Crystal record: C10H6I2N2O4 (P-1)

C10H6I2N2O4 was modelled from C10H6Cl2N2O4 (P-1) by replacing Cl by I.

How was it computed?
Structure relaxed by HSE06+D3 in the program VASP. Relaxed separately: r2SCAN+D3(BJ) (our DFT code).

Computing times, on virtual CPUs of a shared AMD EPYC server
Method | k-points | One run
HSE06+D3 (VASP) | 4×3×2 | not given
r2SCAN+D3(BJ) (our DFT code) | 7×6×3 | 5.1 min on 1 CPU
r2SCAN+D4 (our DFT code) | 7×6×3 | 1.8 min on 1 CPU
mBEEF (VASP) | 7×6×3 | not given
One run is the wall time to compute the 24-atom cell from scratch, at fixed geometry with those k-points, plus any analysis of its bands, orbitals and charges, which differs between methods. Semilocal runs correct the energies, forces and stresses of HSE06+D3 (VASP) for a coarse k-mesh, and a single run's time leaves them out.

An atom moved by 0.9 Å as the cell relaxed, so its bonds may not be those that it was built with. The cell's proportions changed by 24% as it relaxed. Spin-orbit coupling is left out of the properties listed below, though the crystal holds I. The formation energy's elemental references include diamond-cubic C and the I2 molecule. HSE06+D3 (VASP): In tests on layered crystals, this functional mostly had a layer's own lattice within 1%, but put the layers 2 to 3% too far apart. The HSE06+D3 k-mesh is coarse, which can put its gap about 0.05 eV off.

Where are the atoms?
data_C10H6I2N2O4
_symmetry_space_group_name_H-M 'P-1'
_symmetry_Int_Tables_number 2
_cell_length_a 5.688
_cell_length_b 5.875
_cell_length_c 10.178
_cell_angle_alpha 83.62
_cell_angle_beta 84.11
_cell_angle_gamma 78.48
loop_
_atom_site_label
_atom_site_fract_x
_atom_site_fract_y
_atom_site_fract_z
H1 0.1665 0.616 0.0992
H2 0.6279 0.2034 0.1044
H3 0.2193 0.2045 0.7344
C1 0.3675 0.3704 0.431
C2 0.5139 0.5219 0.3573
C3 0.3512 0.3468 0.5656
C4 0.0909 0.7875 0.0542
C5 0.7939 0.1114 0.0572
N1 0.1145 0.1007 0.889
O1 0.2195 0.2115 0.6348
O2 0.5384 0.5531 0.2361
I1 0.1814 0.1892 0.3285

What does the calculation predict?
Property | Method and value
Band gap (eV) | HSE06+D3 gives 2.19, r2SCAN+D3(BJ) gives 1.38
Formation energy (eV/atom) | r2SCAN+D3(BJ) gives −0.260
Volume per atom (Å³) | HSE06+D3 gives 13.75, r2SCAN+D3(BJ) gives 13.13
Harmonic-mean electron mass (m_e) | r2SCAN+D3(BJ) gives 4.690

In HSE06+D3 the valence edge is mainly I p and C p; the conduction edge is mainly O p and C p.